Relaxed structures: LaY2

A uniaxial stress strained LaY2 along [11-20]. Positive strain is tensile. The atoms and the rest of the lattice relaxed, so that the only stress is the imposed one.

LaY2 (P-6m2), -1.2% uniaxial strain along [11-20], relaxed in PBEsol (VASP):
{"group": "Amm2", "cell": {"a": 17.28, "b": 3.565, "c": 6.267}, "sites": [["La", "4c", 0.3313, 0, 0.9974], ["Y", "2a", 0, 0, 0.999], ["Y", "2b", 0.5, 0, 0.6679], ["Y", "4c", 0.161, 0, 0.6691]]}

LaY2 (P-6m2), +1.2% uniaxial strain along [11-20], relaxed in PBEsol (VASP):
{"group": "Amm2", "cell": {"a": 17.169, "b": 3.652, "c": 6.234}, "sites": [["La", "4c", 0.3313, 0, 0.9977], ["Y", "2a", 0, 0, 0.9988], ["Y", "2b", 0.5, 0, 0.3346], ["Y", "4c", 0.1612, 0, 0.3356]]}
